Relaxed structures: SiO2

In SiO2, one Si atom in 16 was replaced by Mg or Au. All runs used one cell of 48 atoms, in which the atoms and the lattice relaxed.

Mg substituting for Si in SiO2 (P42/mnm), 1 in 16, relaxed in r2SCAN:
{"group": "Fmmm", "cell": {"a": 10.755, "b": 11.854, "c": 11.963}, "sites": [["Mg", "4a", 0, 0, 0], ["O", "8i", 0, 0, 0.1637], ["O", "8i", 0, 0, 0.352], ["O", "16j", 0.25, 0.25, 0.0988], ["O", "16m", 0, 0.2478, 0.0968], ["O", "16n", 0.2499, 0, 0.346], ["O", "16o", 0.1238, 0.0978, 0.5], ["O", "16o", 0.1387, 0.1031, 0], ["O", "32p", 0.1251, 0.1535, 0.2518], ["Si", "4b", 0, 0, 0.5], ["Si", "8c", 0, 0.25, 0.25], ["Si", "8f", 0.25, 0.25, 0.25], ["Si", "8g", 0.2499, 0, 0], ["Si", "16n", 0.1238, 0, 0.252], ["Si", "16o", 0.1261, 0.2477, 0]]}

Mg substituting for Si in SiO2 (P42/mnm), 1 in 16, relaxed in PBEsol:
{"group": "Fmmm", "cell": {"a": 10.793, "b": 11.88, "c": 11.99}, "sites": [["Mg", "4a", 0, 0, 0], ["O", "8i", 0, 0, 0.1636], ["O", "8i", 0, 0, 0.352], ["O", "16j", 0.25, 0.25, 0.0988], ["O", "16m", 0, 0.2478, 0.0968], ["O", "16n", 0.25, 0, 0.346], ["O", "16o", 0.1238, 0.0978, 0.5], ["O", "16o", 0.1387, 0.103, 0], ["O", "32p", 0.1251, 0.1535, 0.2518], ["Si", "4b", 0, 0, 0.5], ["Si", "8c", 0, 0.25, 0.25], ["Si", "8f", 0.25, 0.25, 0.25], ["Si", "8g", 0.25, 0, 0], ["Si", "16n", 0.1238, 0, 0.252], ["Si", "16o", 0.1261, 0.2477, 0]]}

Au substituting for Si in SiO2 (P42/mnm), 1 in 16, spin-polarized, relaxed in r2SCAN:
{"group": "Fmmm", "cell": {"a": 10.789, "b": 11.925, "c": 12.05}, "sites": [["Au", "4a", 0, 0, 0], ["O", "8i", 0, 0, 0.1715], ["O", "8i", 0, 0, 0.3538], ["O", "16j", 0.25, 0.25, 0.097], ["O", "16m", 0, 0.2469, 0.0955], ["O", "16n", 0.2494, 0, 0.1539], ["O", "16o", 0.1235, 0.097, 0.5], ["O", "16o", 0.1413, 0.1021, 0], ["O", "32p", 0.1252, 0.1539, 0.2524], ["Si", "4b", 0, 0, 0.5], ["Si", "8c", 0, 0.25, 0.25], ["Si", "8f", 0.25, 0.25, 0.25], ["Si", "8g", 0.2445, 0, 0.5], ["Si", "16n", 0.1259, 0, 0.256], ["Si", "16o", 0.126, 0.248, 0.5]]}

Au substituting for Si in SiO2 (P42/mnm), 1 in 16, spin-polarized, relaxed in PBEsol:
{"group": "Fmmm", "cell": {"a": 10.823, "b": 11.952, "c": 12.075}, "sites": [["Au", "4a", 0, 0, 0], ["O", "8i", 0, 0, 0.1713], ["O", "8i", 0, 0, 0.3537], ["O", "16j", 0.25, 0.25, 0.097], ["O", "16m", 0, 0.247, 0.0955], ["O", "16n", 0.2493, 0, 0.1538], ["O", "16o", 0.1236, 0.097, 0.5], ["O", "16o", 0.141, 0.1021, 0], ["O", "32p", 0.1253, 0.1539, 0.2524], ["Si", "4b", 0, 0, 0.5], ["Si", "8c", 0, 0.25, 0.25], ["Si", "8f", 0.25, 0.25, 0.25], ["Si", "8g", 0.2446, 0, 0.5], ["Si", "16n", 0.1259, 0, 0.256], ["Si", "16o", 0.1259, 0.2481, 0.5]]}

Au substituting for Si in SiO2 (P42/mnm), 1 in 16, spin-polarized, relaxed in HSE06:
{"group": "Fmmm", "cell": {"a": 10.754, "b": 11.911, "c": 12.034}, "sites": [["Au", "4a", 0, 0, 0], ["O", "8i", 0, 0, 0.1713], ["O", "8i", 0, 0, 0.3537], ["O", "16j", 0.25, 0.25, 0.0969], ["O", "16m", 0, 0.247, 0.0954], ["O", "16n", 0.2493, 0, 0.1539], ["O", "16o", 0.1236, 0.0969, 0.5], ["O", "16o", 0.1404, 0.1017, 0], ["O", "32p", 0.1252, 0.154, 0.2524], ["Si", "4b", 0, 0, 0.5], ["Si", "8c", 0, 0.25, 0.25], ["Si", "8f", 0.25, 0.25, 0.25], ["Si", "8g", 0.2445, 0, 0.5], ["Si", "16n", 0.1258, 0, 0.2561], ["Si", "16o", 0.126, 0.2481, 0.5]]}
